Relaxed structures: Na2CuAg3Cl6

Biaxial strain was applied to Na2CuAg3Cl6 in the (100) plane. Positive strain is tensile. Indices refer to the conventional cell of the ordered crystal (C2). The atoms and the rest of the lattice relaxed, so that the only stress is the imposed one.

Na2CuAg3Cl6 (C2), -1.2% biaxial strain in the (100) plane, relaxed in PBEsol (our DFT code):
{"group": "C2", "cell": {"a": 12.786, "b": 5.951, "c": 8.046, "beta": 103.15}, "sites": [["Ag", "2b", 0, 0.9947, 0.5], ["Ag", "4c", 0.1709, 0.4988, 0.8291], ["Cl", "4c", 0.0136, 0.2259, 0.7718], ["Cl", "4c", 0.1532, 0.7932, 0.0575], ["Cl", "4c", 0.1651, 0.7451, 0.5719], ["Cu", "2a", 0, 0.0055, 0], ["Na", "4c", 0.1605, 0.487, 0.3017]]}

Na2CuAg3Cl6 (C2), -1.2% biaxial strain in the (100) plane, relaxed in r2SCAN (VASP):
{"group": "C2", "cell": {"a": 12.481, "b": 6.081, "c": 8.08, "beta": 99.11}, "sites": [["Ag", "2b", 0, 0.9963, 0.5], ["Ag", "4c", 0.1724, 0.4946, 0.8144], ["Cl", "4c", 0.0085, 0.2298, 0.7705], ["Cl", "4c", 0.1551, 0.7888, 0.0516], ["Cl", "4c", 0.1692, 0.7476, 0.5619], ["Cu", "2a", 0, 0.0009, 0], ["Na", "4c", 0.1643, 0.4906, 0.2964]]}

Na2CuAg3Cl6 (C2), -2.4% biaxial strain in the (100) plane, relaxed in PBEsol (our DFT code) (doubtful):
{"group": "C2", "cell": {"a": 13.085, "b": 5.879, "c": 7.944, "beta": 103.91}, "sites": [["Ag", "2b", 0, 0.9886, 0.5], ["Ag", "4c", 0.1741, 0.4995, 0.8349], ["Cl", "4c", 0.0173, 0.2305, 0.7729], ["Cl", "4c", 0.1515, 0.795, 0.0633], ["Cl", "4c", 0.1653, 0.7502, 0.5731], ["Cu", "2a", 0, 0.0044, 0], ["Na", "4c", 0.1575, 0.4783, 0.3052]]}

Na2CuAg3Cl6 (C2), -2.4% biaxial strain in the (100) plane, relaxed in r2SCAN (VASP) (doubtful: the cell's symmetry or starting geometry may have kept it from a lower structure):
{"group": "C2", "cell": {"a": 13.141, "b": 6.007, "c": 7.967, "beta": 103.58}, "sites": [["Ag", "2b", 0, 0.979, 0.5], ["Ag", "4c", 0.1742, 0.4902, 0.8336], ["Cl", "4c", 0.0122, 0.2343, 0.7697], ["Cl", "4c", 0.15, 0.7894, 0.0627], ["Cl", "4c", 0.1702, 0.7547, 0.5767], ["Cu", "2a", 0, 0.0053, 0], ["Na", "4c", 0.1568, 0.4892, 0.3093]]}

Na2CuAg3Cl6 (C2), -3.6% biaxial strain in the (100) plane, relaxed in PBEsol (our DFT code) (doubtful):
{"group": "C2", "cell": {"a": 13.363, "b": 5.807, "c": 7.849, "beta": 104.67}, "sites": [["Ag", "2b", 0, 0.9804, 0.5], ["Ag", "4c", 0.1786, 0.4991, 0.8434], ["Cl", "4c", 0.0212, 0.2353, 0.7737], ["Cl", "4c", 0.1493, 0.7954, 0.0697], ["Cl", "4c", 0.1663, 0.7562, 0.5771], ["Cu", "2a", 0, 0.0063, 0], ["Na", "4c", 0.1541, 0.4706, 0.311]]}

Na2CuAg3Cl6 (C2), -3.6% biaxial strain in the (100) plane, relaxed in r2SCAN (VASP) (doubtful: the cell's symmetry or starting geometry may have kept it from a lower structure):
{"group": "C2", "cell": {"a": 13.551, "b": 5.933, "c": 7.877, "beta": 106.06}, "sites": [["Ag", "2b", 0, 0.967, 0.5], ["Ag", "4c", 0.1784, 0.4888, 0.847], ["Cl", "4c", 0.0158, 0.2398, 0.7692], ["Cl", "4c", 0.1472, 0.7917, 0.0692], ["Cl", "4c", 0.1707, 0.7581, 0.583], ["Cu", "2a", 0, 0.0125, 0], ["Na", "4c", 0.1544, 0.4819, 0.3147]]}

Na2CuAg3Cl6 (C2), -3.6% biaxial strain in the (100) plane, other dimensions held, relaxed in PBEsol (our DFT code) (doubtful):
{"group": "C2", "cell": {"a": 12.548, "b": 5.807, "c": 7.851, "beta": 102.86}, "sites": [["Ag", "2b", 0, 0.9831, 0.5], ["Ag", "4c", 0.1669, 0.4829, 0.7816], ["Cl", "4c", 0.0008, 0.2431, 0.2374], ["Cl", "4c", 0.1616, 0.8225, 0.0185], ["Cl", "4c", 0.1663, 0.7318, 0.5252], ["Cu", "2a", 0, 0.0106, 0], ["Na", "4c", 0.1874, 0.4729, 0.2478]]}

Na2CuAg3Cl6 (C2), -3.6% biaxial strain in the (100) plane, other dimensions held, relaxed in r2SCAN (VASP):
{"group": "C2", "cell": {"a": 12.448, "b": 5.933, "c": 7.878, "beta": 100.93}, "sites": [["Ag", "2b", 0, 0.9816, 0.5], ["Ag", "4c", 0.1693, 0.4782, 0.7641], ["Cl", "4c", 0.0032, 0.2468, 0.2361], ["Cl", "4c", 0.1649, 0.8201, 0.0126], ["Cl", "4c", 0.1723, 0.741, 0.5142], ["Cu", "2a", 0, 0.0029, 0], ["Na", "4c", 0.1909, 0.4716, 0.2397]]}
